Relaxed structures: Ga3AlAs4

One point defect at a time was put into Ga3AlAs4: As vacancy (site 1 of 4); As vacancy (site 4 of 4). The perfect cell has 32 atoms. Its lattice was held, and the atoms relaxed.

A neutral As vacancy (site 1 of 4) in Ga3AlAs4 (P3m1), 32-atom cell, spin-polarized, relaxed in r2SCAN (VASP):
{"group": "P3m1", "cell": {"a": 7.994, "c": 13.174}, "sites": [["Al", "1c", "2/3", "1/3", 0.2505], ["Al", "3d", 0.1665, 0.333, 0.2433], ["As", "1a", 0, 0, 0.686], ["As", "1c", "2/3", "1/3", 0.4377], ["As", "1c", "2/3", "1/3", 0.9347], ["As", "3d", 0.0024, 0.5012, 0.6878], ["As", "3d", 0.1606, 0.3211, 0.9425], ["As", "3d", 0.1657, 0.3313, 0.4317], ["As", "3d", 0.5019, 0.0038, 0.1833], ["Ga", "1a", 0, 0, 0.0391], ["Ga", "1a", 0, 0, 0.4993], ["Ga", "1c", "2/3", "1/3", 0.748], ["Ga", "3d", 0.0017, 0.5008, 0.4992], ["Ga", "3d", 0.0026, 0.5013, 0.9953], ["Ga", "3d", 0.165, 0.33, 0.7534]]}

A neutral As vacancy (site 1 of 4) in Ga3AlAs4 (P3m1), 32-atom cell, spin-polarized, relaxed in PBEsol (GPAW):
{"group": "P3m1", "cell": {"a": 8.022, "c": 13.207}, "sites": [["Al", "1a", 0, 0, 0.251], ["Al", "3d", 0.005, 0.5025, 0.2406], ["As", "1a", 0, 0, 0.4382], ["As", "1a", 0, 0, 0.9339], ["As", "1b", "1/3", "2/3", 0.6861], ["As", "3d", 0.0028, 0.5014, 0.4299], ["As", "3d", 0.0152, 0.5076, 0.9446], ["As", "3d", 0.3293, 0.1647, 0.1833], ["As", "3d", 0.337, 0.1685, 0.6879], ["Ga", "1a", 0, 0, 0.7467], ["Ga", "1b", "1/3", "2/3", 0.0457], ["Ga", "1b", "1/3", "2/3", 0.499], ["Ga", "3d", 0.0041, 0.5021, 0.7547], ["Ga", "3d", 0.3355, 0.1677, 0.9953], ["Ga", "3d", 0.3364, 0.1682, 0.4982]]}

A neutral As vacancy (site 4 of 4) in Ga3AlAs4 (P3m1), 32-atom cell, spin-polarized, relaxed in r2SCAN (VASP):
{"group": "P3m1", "cell": {"a": 7.994, "c": 13.174}, "sites": [["Al", "1a", 0, 0, 0.2488], ["Al", "3d", 0.5008, 0.0016, 0.2484], ["As", "1a", 0, 0, 0.4363], ["As", "1b", "1/3", "2/3", 0.1881], ["As", "1b", "1/3", "2/3", 0.6855], ["As", "3d", 0.0024, 0.5012, 0.9347], ["As", "3d", 0.3264, 0.1632, 0.6915], ["As", "3d", 0.332, 0.166, 0.1837], ["As", "3d", 0.5008, 0.0015, 0.4373], ["Ga", "1a", 0, 0, 0.774], ["Ga", "1b", "1/3", "2/3", 0.0008], ["Ga", "1b", "1/3", "2/3", 0.499], ["Ga", "3d", 0.3292, 0.1646, 0.9947], ["Ga", "3d", 0.331, 0.1655, 0.5027], ["Ga", "3d", 0.5002, 0.0005, 0.7478]]}

A neutral As vacancy (site 4 of 4) in Ga3AlAs4 (P3m1), 32-atom cell, spin-polarized, relaxed in PBEsol (GPAW):
{"group": "P3m1", "cell": {"a": 8.022, "c": 13.207}, "sites": [["Al", "1a", 0, 0, 0.2485], ["Al", "3d", 0.5012, 0.0024, 0.2482], ["As", "1a", 0, 0, 0.4358], ["As", "1b", "1/3", "2/3", 0.1892], ["As", "1b", "1/3", "2/3", 0.6846], ["As", "3d", 0.0031, 0.5016, 0.9342], ["As", "3d", 0.3227, 0.1614, 0.6927], ["As", "3d", 0.3316, 0.1658, 0.1828], ["As", "3d", 0.5013, 0.0025, 0.4372], ["Ga", "1a", 0, 0, 0.7822], ["Ga", "1b", "1/3", "2/3", 0.0018], ["Ga", "1b", "1/3", "2/3", 0.4978], ["Ga", "3d", 0.328, 0.164, 0.9934], ["Ga", "3d", 0.3302, 0.1651, 0.5033], ["Ga", "3d", 0.5006, 0.0011, 0.7466]]}
